Relaxed structures: PbSn

In PbSn, every Sn atom was replaced by Si or Ge. Each began in the structure of PbSn, and the atoms and the lattice relaxed within its symmetry.

PbSi (F-43m), relaxed in PBE (VASP):
{"group": "F-43m", "cell": {"a": 6.285}, "sites": [["Pb", "4d", 0.25, 0.25, 0.75], ["Si", "4b", 0, 0, 0.5]]}

PbGe (F-43m), held on the lattice of PbSn, relaxed in PBE (VASP):
{"group": "F-43m", "cell": {"a": 6.864}, "sites": [["Ge", "4b", 0, 0, 0.5], ["Pb", "4d", 0.25, 0.25, 0.75]]}
